Relaxed structures: In4Ga3AlN8

In In4Ga3AlN8, every In atom was replaced by Sc, As, Y or Sb. Each began in the structure of In4Ga3AlN8, and the atoms and the lattice relaxed within its symmetry.

In4Ga3AlN8 (P3m1), relaxed in PBEsol (VASP):
{"group": "P3m1", "cell": {"a": 3.345, "c": 21.929}, "sites": [["Al", "1b", "1/3", "2/3", 0.256], ["Ga", "1b", "1/3", "2/3", 0.4849], ["Ga", "1c", "2/3", "1/3", 0.1432], ["Ga", "1c", "2/3", "1/3", 0.3694], ["In", "1b", "1/3", "2/3", 0.0171], ["In", "1b", "1/3", "2/3", 0.7458], ["In", "1c", "2/3", "1/3", 0.6101], ["In", "1c", "2/3", "1/3", 0.8814], ["N", "1b", "1/3", "2/3", 0.1164], ["N", "1b", "1/3", "2/3", 0.3421], ["N", "1b", "1/3", "2/3", 0.5728], ["N", "1b", "1/3", "2/3", 0.8435], ["N", "1c", "2/3", "1/3", 0.232], ["N", "1c", "2/3", "1/3", 0.4582], ["N", "1c", "2/3", "1/3", 0.7079], ["N", "1c", "2/3", "1/3", 0.9792]]}

As4Ga3AlN8 (P3m1), held on the lattice of In4Ga3AlN8, relaxed in PBEsol (VASP):
{"group": "P3m1", "cell": {"a": 3.345, "c": 21.93}, "sites": [["Al", "1b", "1/3", "2/3", 0.2559], ["As", "1b", "1/3", "2/3", 0.0317], ["As", "1b", "1/3", "2/3", 0.7339], ["As", "1c", "2/3", "1/3", 0.5996], ["As", "1c", "2/3", "1/3", 0.8757], ["Ga", "1b", "1/3", "2/3", 0.4808], ["Ga", "1c", "2/3", "1/3", 0.1448], ["Ga", "1c", "2/3", "1/3", 0.3668], ["N", "1b", "1/3", "2/3", 0.1224], ["N", "1b", "1/3", "2/3", 0.3427], ["N", "1b", "1/3", "2/3", 0.5723], ["N", "1b", "1/3", "2/3", 0.8359], ["N", "1c", "2/3", "1/3", 0.0223], ["N", "1c", "2/3", "1/3", 0.2346], ["N", "1c", "2/3", "1/3", 0.4567], ["N", "1c", "2/3", "1/3", 0.6839]]}
